Crystal record: YGa5Al (P4/mmm)

The starting structure is a calculated one from the Alexandria database (agm002197046).

Method
r2SCAN: meta-GGA DFT (our DFT code), gave the structure
PBEsol: plane-wave DFT (our DFT code), relaxed for itself
PET-OMAD-S: machine-learned potential, relaxed for itself

Computing times, on virtual CPUs of a shared AMD EPYC server
Method | k-points | One run
r2SCAN (our DFT code) | 9×9×6 | 44 s on 1 CPU
r2SCAN (VASP) | 9×9×6 | not given
PBEsol (our DFT code) | 9×9×6 | 33 s on 1 CPU
TASK (VASP) | 9×9×6 | not given
r2SCAN+SOC (our DFT code) | 9×9×6 | 81 s on 1 CPU
HSE06 (our DFT code) | 9×9×6 | 35 s on 8 CPUs
PET-OMAD-S | n/a | under 1 s on 1 CPU
One run is the wall time to compute the 7-atom cell from scratch, at fixed geometry with those k-points, plus any analysis of its bands, orbitals and charges, which differs between methods.

The density of states is a broadened average over interpolated bands, and can be 20% or more from the value at the Fermi level itself.

Structure
The crystal is tetragonal (P4/mmm). Its primitive cell in POSCAR format:
YGa5Al
1.0
4.5191 0 0
0 4.5191 0
0 0 6.6527
Al Ga Y
1 5 1
Direct
0 0 0.5
0.5 0.5 0
0 0.5 0.2978
0 0.5 0.7022
0.5 0 0.2978
0.5 0 0.7022
0 0 0

Properties
Property | r2SCAN | PBEsol | PET-OMAD-S
Formation energy (eV/atom) | −0.253 | −0.268 | −0.265
Bulk modulus (GPa) | n/a | 69 | 64
Density of states within 0.4 eV of E_F (states/eV per atom) | 0.36 | 0.38 | n/a

Stability
At 0 K, PBEsol finds no imaginary vibration at the zone centre, though PET-OMAD-S finds it unstable, with imaginary vibration in a supercell of 56 atoms (down to 26i cm⁻¹).